PbZn2SnTe4 (Pmmm)

PbZn2SnTe4 was modelled from PbCd2SnS4 (Pmmm; itself made from PbCdTe2 by substitution) by replacing Cd by Zn, then replacing S by Te.

The geometry is from r2SCAN (VASP, 450 eV cutoff) under symmetry constraints. Single-point runs followed with the hybrid HSE06 (VASP). Values from PBEsol (VASP) and the machine-learned potential PET-OMat-S follow a separate relaxation.

Computing times, on virtual CPUs of a shared Intel Xeon server
Method | k-points | One run
r2SCAN (VASP) | 9×7×5 | not given
r2SCAN (GPAW) | 9×7×5 | 5.1 min on 8 CPUs
PBEsol (VASP) | 9×7×5 | not given
MVS (VASP) | 9×7×5 | not given
revTPSS (VASP) | 9×7×5 | not given
HSE06 (VASP) | 8×6×4 | not given
PET-OMat-S | n/a | under 1 s on 1 CPU
One run is the wall time to compute the 8-atom cell from scratch, at fixed geometry with those k-points, plus any analysis of its bands, orbitals and charges, which differs between methods. HSE06 (VASP) takes its exact exchange from every second k-point along each axis.

A machine-learned potential finds that this structure, once disturbed, distorts and gains at least 109 meV per atom. HSE06 tends to make a metal's bands too wide and its moments too large, so a GGA is often nearer to measurement. The density of states is a broadened average over interpolated bands, and can be 20% or more from the value at the Fermi level itself. A review of the runs doubts the density of states, as the average over energy may be far from the value at the Fermi level itself, and can even change the other way.

Method | Formation energy (eV/atom) | Volume per atom (Å³) | Density of states at E_F (states/eV per atom)
r2SCAN | −0.217 | 28.76 | 0.23
HSE06 | n/a | n/a | 0.16
PBEsol | −0.157 | 27.74 | 0.28
PET-OMat-S | −0.186 | 29.52 | n/a

It has no band gap in r2SCAN. It has none in HSE06 either.

At 0 K, PET-OMat-S finds it unstable, with imaginary vibration at the zone centre (down to 75i cm⁻¹).

The crystal is orthorhombic (Pmmm). Its primitive cell in fractional coordinates:
a, b, c = 4.32, 6.119, 8.701 Å; α, β, γ = 90°, 90°, 90°
Te 0 0.5 0.7574
Te 0.5 0 0
Te 0 0.5 0.2426
Te 0.5 0 0.5
Zn 0 0 0.7515
Zn 0 0 0.2485
Sn 0.5 0.5 0
Pb 0.5 0.5 0.5